Crystal record: Ti2CrMo3 (R-3m)

Ti2CrMo3 was modelled from TiCr2 (Fd-3m) by replacing 75% of the Cr by Mo in an ordered pattern.

How was it computed?
Structure relaxed by r2SCAN in our DFT code. Relaxed separately: the hybrid HSE06 (our DFT code) and PBEsol (our DFT code).

Computing times, on virtual CPUs of a shared AMD EPYC server
Method | k-points | One run
r2SCAN (our DFT code) | 10×10×10 | 78 s on 1 CPU
PBEsol (our DFT code) | 10×10×10 | 39 s on 1 CPU
OFR2 (VASP) | 10×10×10 | not given
HSE06 (our DFT code) | 8×8×8 | 55 s on 6 CPUs
HSEsol (our DFT code) | 8×8×8 | 51 s on 6 CPUs
PBEsol+DMFT (w2dynamics) | 10×10×10 | not given
One run is the wall time to compute the 6-atom cell from scratch, at fixed geometry with those k-points, plus any analysis of its bands, orbitals and charges, which differs between methods. DMFT's k-points and times are for primitive cells, which can have fewer atoms, and one run covers its bands and all the iterations of its loop.

The properties listed below are for a state with no moment on Cr. HSE06 tends to make a metal's bands too wide and its moments too large, so a GGA is often nearer to measurement. The density of states is a broadened average over interpolated bands, and can be 20% or more from the value at the Fermi level itself.

Where are the atoms?
data_Ti2CrMo3
_symmetry_space_group_name_H-M 'R-3m'
_symmetry_Int_Tables_number 166
_cell_length_a 5.197
_cell_length_b 5.197
_cell_length_c 12.228
_cell_angle_alpha 90
_cell_angle_beta 90
_cell_angle_gamma 120
loop_
_atom_site_label
_atom_site_fract_x
_atom_site_fract_y
_atom_site_fract_z
Ti1 0 0 0.3746
Cr1 0 0 0
Mo1 0 0.5 0.5

What does the calculation predict?
Property | Method and value
Formation energy (eV/atom) | r2SCAN gives 0.035, HSE06 gives 0.173, PBEsol gives −0.006
Volume per atom (Å³) | r2SCAN gives 15.89, HSE06 gives 15.64, PBEsol gives 15.57
Bulk modulus (GPa) | HSE06 gives 218, PBEsol gives 208
Density of states within 0.4 eV of E_F (states/eV per atom) | r2SCAN gives 0.63, HSE06 gives 0.43, PBEsol gives 0.70
Shear modulus (GPa) | HSE06 gives 79, PBEsol gives 68
Debye temperature from elasticity (K) | HSE06 gives 427, PBEsol gives 397

It has no band gap in r2SCAN, and the states at the Fermi level are mainly Mo d, Ti d and Cr d. It has none in HSE06 or HSEsol either. Dynamical mean-field theory (PBEsol+DMFT in w2dynamics; U = 4.5 eV and J = 0.7 eV on Cr d; U = 3.2 eV and J = 0.53 eV on Mo d; U = 3.7 eV and J = 0.57 eV on Ti d) describes the paramagnet at 600 K. Such results depend on U and J. The paramagnet is a Fermi liquid. It has a mass enhancement of 1.2 and no large unscreened d moment.

What is known of its stability?
At 0 K, r2SCAN finds no imaginary vibration at the zone centre. In r2SCAN it is unstable against its elements.